Relaxed structures: TiCoCu

In TiCoCu, every Ti atom was replaced by Nb or Ta. Each began in the structure of TiCoCu, and the atoms and the lattice relaxed within its symmetry.

TiCoCu (Imma), unstable to distortion according to a learned potential, relaxed in PBEsol:
{"group": "Imma", "cell": {"a": 4.639, "b": 4.788, "c": 6.657}, "sites": [["Co", "4b", 0, 0, 0.5], ["Cu", "4d", 0.25, 0.25, 0.75], ["Ti", "4e", 0, 0.25, 0.1285]]}

TaCoCu (Imma), relaxed in PBEsol:
{"group": "Imma", "cell": {"a": 4.684, "b": 4.834, "c": 6.726}, "sites": [["Co", "4b", 0, 0, 0.5], ["Cu", "4d", 0.25, 0.25, 0.75], ["Ta", "4e", 0, 0.25, 0.1268]]}
